Relaxed structures: CaCuO2

In CaCuO2, every Cu atom was replaced by Co or Cd. Each began in the structure of CaCuO2, and the atoms and the lattice relaxed within its symmetry.

CaCuO2 (P4/mmm), relaxed in PBE (GPAW):
{"group": "P4/mmm", "cell": {"a": 3.89, "c": 3.205}, "sites": [["Ca", "1d", 0.5, 0.5, 0.5], ["Cu", "1a", 0, 0, 0], ["O", "2f", 0, 0.5, 0]]}

CaCdO2 (P4/mmm), unstable to distortion according to a learned potential, relaxed in PBE (GPAW):
{"group": "P4/mmm", "cell": {"a": 4.3, "c": 3.219}, "sites": [["Ca", "1d", 0.5, 0.5, 0.5], ["Cd", "1a", 0, 0, 0], ["O", "2f", 0, 0.5, 0]]}

CaCdO2 (P4/mmm), held on the lattice of CaCuO2, relaxed in PBE (GPAW):
{"group": "P4/mmm", "cell": {"a": 3.89, "c": 3.205}, "sites": [["Ca", "1d", 0.5, 0.5, 0.5], ["Cd", "1a", 0, 0, 0], ["O", "2f", 0, 0.5, 0]]}
